Ca2PtNiO6 (R-3)

Ca2PtNiO6 was modelled from Sr2PtNiO6 (P-1) by replacing Sr by Ca.

The geometry is from PBEsol (GPAW, 800 eV cutoff) under symmetry constraints. Single-point runs followed with the hybrid HSE06 (VASP). Values from the machine-learned potential MACE-MPA-0 and r2SCAN (VASP) follow a separate relaxation.

Computing times, on virtual CPUs of a shared Intel Xeon server
Method | k-points | One run
PBEsol (GPAW) | 7×7×7 | 1.8 min on 6 CPUs
r2SCAN (VASP) | 7×7×7 | not given
mBEEF (VASP) | 7×7×7 | not given
HSE06 (VASP) | 6×6×6 | not given
MACE-MPA-0 | n/a | under 1 s on 1 CPU
PBEsol+DMFT (w2dynamics) | 8×8×8 | not given
One run is the wall time to compute the 10-atom cell from scratch, at fixed geometry with those k-points, plus any analysis of its bands, orbitals and charges, which differs between methods. HSE06 (VASP) takes its exact exchange from every second k-point along each axis. DMFT's k-points and times are for primitive cells, which can have fewer atoms, and one run covers its bands and all the iterations of its loop.

The properties listed below are for a state with no moment on Ni. Spin-orbit coupling is left out of the properties listed below, though the crystal holds Pt.

The crystal is trigonal (R-3). Its primitive cell in fractional coordinates:
a, b, c = 5.236, 5.236, 5.236 Å; α, β, γ = 62.86°, 62.86°, 62.86°
O 0.1549 0.7589 0.3331
O 0.8451 0.2411 0.6669
O 0.2411 0.6669 0.8451
O 0.7589 0.3331 0.1549
O 0.3331 0.1549 0.7589
O 0.6669 0.8451 0.2411
Ni 0 0 0
Ca 0.2468 0.2468 0.2468
Ca 0.7532 0.7532 0.7532
Pt 0.5 0.5 0.5

Property | Method and value
Band gap (eV) | PBEsol gives 0.17, HSE06 gives 1.07, r2SCAN gives 0.25
Formation energy (eV/atom) | PBEsol gives −1.612, r2SCAN gives −1.778
Volume per atom (Å³) | PBEsol gives 10.80, MACE-MPA-0 gives 11.85, r2SCAN gives 10.93

Dynamical mean-field theory (PBEsol+DMFT in w2dynamics; U = 8.9 eV and J = 0.93 eV on Ni d; a static U of 8 eV on O p) describes the paramagnet at 600 K. Such results depend on U and J, and some true Mott insulators stay metals. The paramagnet is a semimetal, or has a gap too narrow to survive at this temperature. It has no large unscreened d moment.

At 0 K, MACE-MPA-0 finds it unstable, with imaginary vibration at the zone centre (down to 62i cm⁻¹).